Relaxed structures: CrB2

In CrB2, one Cr atom in 8 was replaced by Mg, Ga or Ge. All runs used one cell of 24 atoms, in which the atoms and the lattice relaxed.

Ga substituting for Cr in CrB2 (P6/mmm), 1 in 8, spin-polarized, relaxed in r2SCAN:
{"group": "P6/mmm", "cell": {"a": 5.961, "c": 6.238}, "sites": [["B", "4h", "1/3", "2/3", 0.2509], ["B", "12o", 0.1673, 0.3346, 0.2553], ["Cr", "1b", 0, 0, 0.5], ["Cr", "3f", 0, 0.5, 0], ["Cr", "3g", 0, 0.5, 0.5], ["Ga", "1a", 0, 0, 0]]}

Ga substituting for Cr in CrB2 (P6/mmm), 1 in 8, spin-polarized, relaxed in PBEsol:
{"group": "P6/mmm", "cell": {"a": 5.908, "c": 6.071}, "sites": [["B", "4h", "1/3", "2/3", 0.2489], ["B", "12o", 0.1671, 0.3343, 0.255], ["Cr", "1b", 0, 0, 0.5], ["Cr", "3f", 0, 0.5, 0], ["Cr", "3g", 0, 0.5, 0.5], ["Ga", "1a", 0, 0, 0]]}
